Relaxed structures: InAlSb2

Films of InAlSb2 with (010) faces were cut to different thicknesses. Each has the bulk's composition, and bare surfaces. Indices refer to the conventional cell of the ordered crystal (Cm). The in-plane lattice was held at the bulk's, and all atoms relaxed.

InAlSb2 (Cm), relaxed in PBEsol (VASP):
{"group": "Cm", "cell": {"a": 6.342, "b": 5.688, "c": 6.265, "beta": 118.6}, "sites": [["Al", "2a", 0.4949, 0, 0.5936], ["In", "2a", 0.0106, 0.5, 0.1347], ["Sb", "2a", 0.0298, 0, 0.5358], ["Sb", "2a", 0.4647, 0.5, 0.9859]]}

The (010) surface of InAlSb2 (Cm), 5.6 Å film, relaxed in PBEsol (VASP):
8
Lattice="6.2642 0.0147 0 -3.049 5.5611 0 0 0 15.7981" pbc="T T F"
Sb 2.008 2.552 6.129
Sb -1.142 3.019 6.129
In 5.09 0.012 6.871
Al 1.958 0.005 7.34
Al 0.433 2.785 8.458
In 3.565 2.792 8.927
Sb 0.383 0.238 9.669
Sb 0.483 5.332 9.669

The (010) surface of InAlSb2 (Cm), 8.4 Å film, relaxed in PBEsol (VASP):
12
Lattice="6.2642 0.0147 0 -3.049 5.5611 0 0 0 18.5963" pbc="T T F"
Sb -1.121 2.977 6.155
In 4.827 0.047 6.382
Sb 1.707 2.614 6.504
Al -1.309 5.515 7.024
Sb 0.106 0.298 9.298
Al 1.519 2.758 9.298
In 4.424 2.806 9.298
Sb 0.337 5.275 9.298
Al -1.309 5.515 11.573
Sb 1.707 2.614 12.092
In 4.827 0.047 12.214
Sb -1.121 2.977 12.441

The (010) surface of InAlSb2 (Cm), 11.2 Å film, relaxed in PBEsol (VASP):
16
Lattice="6.2642 0.0147 0 -3.049 5.5611 0 0 0 21.3944" pbc="T T F"
Sb -1.26 3.013 5.998
Sb 1.578 2.58 6.198
In 4.9 0.033 6.649
Al -1.257 5.541 7.105
In 4.149 2.773 8.895
Al 1.247 2.775 8.976
Sb 0.127 0.236 9.45
Sb 0.245 5.344 9.506
Sb 1.769 2.564 11.888
Sb -1.397 3.016 11.944
Al -0.278 5.556 12.419
In 2.624 5.554 12.5
Al 0.268 2.761 14.289
In 3.376 2.813 14.746
Sb 0.053 5.36 15.197
Sb 0.265 0.233 15.397
